MoMn5Ir2 (Amm2)

The starting structure is that of Mn3Ir (P6_3/mmc), with 1/6 of the Mn replaced by Mo in one ordered arrangement.

We optimised the atoms and lattice with plane-wave PBEsol in GPAW, keeping the symmetry. For comparison we relaxed it with the machine-learned potential MACE-MPA-0.

Computing times, on virtual CPUs of a shared server
Method | k-points | One run
PBEsol (GPAW) | 10×9×9 | 3.6 min on 8 CPUs
MACE-MPA-0 | n/a | under 1 s on 1 CPU
One run is the wall time to compute the 8-atom cell from scratch, at fixed geometry with those k-points, plus any analysis of its bands, orbitals and charges, which differs between methods.

The density of states is a broadened average over interpolated bands, and can be 20% or more from the value at the Fermi level itself. The properties listed below are for a state with no moment on Mn. The formation energy's elemental references include antiferromagnetic fcc Mn. The k-mesh alone can make changes of about 3% in the density of states, so its trend here is hardly resolved.

{"space_group": "Amm2 (No. 38)", "abc_angstrom": [4.092, 5.218, 8.997], "angles": [90, 90, 90], "sites": [["Mn", "2b", 0.5, 0, 0.1548], ["Mn", "4e", 0.5, 0.2549, 0.4251], ["Mn", "4d", 0, 0.2351, 0.0816], ["Mo", "2a", 0, 0, 0.839], ["Ir", "2b", 0.5, 0, 0.6606], ["Ir", "2a", 0, 0, 0.3322]]}

At 0 K, MACE-MPA-0 finds no imaginary vibration in a supercell of 64 atoms.

Formation energy (eV/atom): PBEsol gives −0.128, MACE-MPA-0 gives −0.139
Volume per atom (Å³): PBEsol gives 12.01, MACE-MPA-0 gives 12.74
Bulk modulus (GPa): MACE-MPA-0 gives 120
Density of states at E_F (states/eV per atom): PBEsol gives 1.12

It has no band gap in PBEsol, and the states at the Fermi level are mainly Mn d.